Relaxed structures: InGaP2

The crystal structure of InGaP2 was changed from P-4m2 to R3m or I-42d. The composition was held, and the atoms and the lattice relaxed within each structure's symmetry.

InGaP2 (P-4m2), relaxed in OFR2 (VASP):
{"group": "P-4m2", "cell": {"a": 3.985, "c": 5.698}, "sites": [["Ga", "1c", 0.5, 0.5, 0.5], ["In", "1a", 0, 0, 0], ["P", "2g", 0, 0.5, 0.2715]]}

InGaP2 (R3m), relaxed in LDA (GPAW):
{"group": "R3m", "cell": {"a": 3.975, "c": 19.54}, "sites": [["Ga", "3a", 0, 0, 0.5003], ["In", "3a", 0, 0, 0.9996], ["P", "3a", 0, 0, 0.3802], ["P", "3a", 0, 0, 0.8709]]}

InGaP2 (R3m), relaxed in OFR2 (VASP):
{"group": "R3m", "cell": {"a": 3.998, "c": 19.688}, "sites": [["Ga", "3a", 0, 0, 0.4999], ["In", "3a", 0, 0, 0.0005], ["P", "3a", 0, 0, 0.1297], ["P", "3a", 0, 0, 0.619]]}

InGaP2 (I-42d), relaxed in LDA (GPAW):
{"group": "I-42d", "cell": {"a": 5.632, "c": 11.195}, "sites": [["Ga", "4b", 0, 0, 0.5], ["In", "4a", 0, 0, 0], ["P", "8d", 0.2266, 0.75, 0.625]]}

InGaP2 (I-42d), relaxed in OFR2 (VASP):
{"group": "I-42d", "cell": {"a": 5.669, "c": 11.233}, "sites": [["Ga", "4b", 0, 0, 0.5], ["In", "4a", 0, 0, 0], ["P", "8d", 0.2228, 0.75, 0.625]]}
